Relaxed structures: MoSSe

One point defect at a time was put into MoSSe: Se interstitial; Li interstitial. The perfect cell has 36 atoms. Its lattice was held, and the atoms relaxed.

A neutral Se interstitial in MoSSe (P-6m2), 36-atom cell, relaxed in PBE+D3(BJ) (VASP):
37
Lattice="4.8177 2.7815 0 4.8177 -2.7815 0 0 0 -24.8457" pbc="T T T"
S 5.217 -1.15 -23.436
S 2.002 -1.147 -23.436
S 3.606 1.632 -23.436
S 3.601 -2.067 -21.01
S 5.203 0.708 -21.01
S 2.006 0.704 -20.95
Mo 3.661 -0.252 -19.467
Mo 6.809 -0.162 -19.485
Mo 5.157 2.54 -19.485
Se 2.007 0.703 -17.893
Se 5.22 0.726 -17.729
Se 8.411 0.69 -17.729
Se 6.009 -1.607 -15.662
Se 3.635 1.638 -13.62
Se 6.829 1.606 -13.62
Se 5.225 -1.155 -13.429
Mo 3.557 -0.192 -11.888
Mo 6.904 -0.203 -11.87
Mo 5.24 2.478 -11.87
Se 2.028 -1.159 -10.163
Se 5.227 -1.156 -10.24
Se 3.63 1.616 -10.163
Se 0.403 -0.222 -7.466
Se 3.618 -0.227 -7.464
Se 6.823 -0.227 -7.466
Mo 2.008 -1.152 -5.77
Mo 5.221 -1.153 -5.766
Mo 3.614 1.63 -5.77
S 0.402 -0.226 -4.251
S 3.613 -0.224 -4.251
S 6.827 -0.224 -4.251
S 2.003 -1.148 -1.648
S 5.215 -1.149 -1.648
S 3.608 1.632 -1.648
Mo 0.396 -0.222 -0.115
Mo 3.609 -0.222 -0.114
Mo 6.82 -0.221 -0.115

A neutral Li interstitial in MoSSe (P-6m2), 36-atom cell, relaxed in PBE+D3(BJ) (VASP):
{"group": "P31m", "cell": {"a": 5.563, "c": 24.846}, "sites": [["Li", "1a", 0, 0, 0.8778], ["Mo", "1a", 0, 0, 0.0037], ["Mo", "1a", 0, 0, 0.2395], ["Mo", "1a", 0, 0, 0.7536], ["Mo", "2b", "1/3", "2/3", 0.0039], ["Mo", "2b", "1/3", "2/3", 0.2395], ["Mo", "2b", "1/3", "2/3", 0.7535], ["Mo", "3c", 0, 0.3334, 0.4969], ["S", "3c", 0, 0.3334, 0.1782], ["S", "3c", 0, 0.3376, 0.8151], ["S", "3c", 0, 0.6626, 0.9419], ["S", "3c", 0, 0.6671, 0.0658], ["Se", "1a", 0, 0, 0.4284], ["Se", "1a", 0, 0, 0.5654], ["Se", "2b", "1/3", "2/3", 0.4284], ["Se", "2b", "1/3", "2/3", 0.5654], ["Se", "3c", 0, 0.3329, 0.6838], ["Se", "3c", 0, 0.3333, 0.3086]]}
